Mg3ZnAg2F10 (Cm)

Mg3ZnAg2F10 was modelled from Mg2AgF5 (Cmcm) by replacing 25% of the Mg by Zn in an ordered pattern.

Method
Structure relaxed by HSE06 in our DFT code. Relaxed separately: r2SCAN (our DFT code) and the machine-learned potential PET-MAD-S 1.6.

Computing times, on virtual CPUs of a shared AMD EPYC server
Method | k-points | One run
HSE06 (our DFT code) | 7×7×3 | 2.5 min on 6 CPUs
r2SCAN (our DFT code) | 7×7×3 | 2.6 min on 1 CPU
mBJ (VASP) | 7×7×3 | not given
N12-SX (VASP) | 4×4×2 | not given
PET-MAD-S 1.6 | n/a | under 1 s on 1 CPU
One run is the wall time to compute the 16-atom cell from scratch, at fixed geometry with those k-points, plus any analysis of its bands, orbitals and charges, which differs between methods.

Structure
The crystal is monoclinic (Cm). Its primitive cell in fractional coordinates:
a, b, c = 5.551, 5.551, 10.135 Å; α, β, γ = 89.7°, 90.3°, 138.79°
F 0.6888 0.3112 0.2543
F 0.3105 0.6895 0.7478
F 0.8213 0.1787 0.5339
F 0.1768 0.8232 0.4673
F 0.1828 0.8172 0.0316
F 0.8277 0.1723 0.9603
F 0.5426 0.4574 0.6126
F 0.4558 0.5442 0.3888
F 0.4523 0.5477 0.1126
F 0.5428 0.4572 0.8872
Zn 0.6412 0.3588 0.0629
Mg 0.3587 0.6413 0.9371
Mg 0.3577 0.6423 0.5597
Mg 0.6405 0.3595 0.4431
Ag 0.9245 0.0755 0.2502
Ag 0.0759 0.9241 0.7507

Properties
Band gap (eV): HSE06 gives 4.08, r2SCAN gives 2.50
Formation energy (eV/atom): HSE06 gives −2.788, r2SCAN gives −2.892, PET-MAD-S 1.6 gives −2.916
Volume per atom (Å³): HSE06 gives 12.86, r2SCAN gives 12.49, PET-MAD-S 1.6 gives 12.43
Bulk modulus (GPa): PET-MAD-S 1.6 gives 75
Harmonic-mean electron mass (m_e): r2SCAN gives 0.552
Shear modulus (GPa): PET-MAD-S 1.6 gives 27

In HSE06 the gap is direct.

Stability
At 0 K, PBEsol in our DFT code finds no imaginary vibration at the zone centre.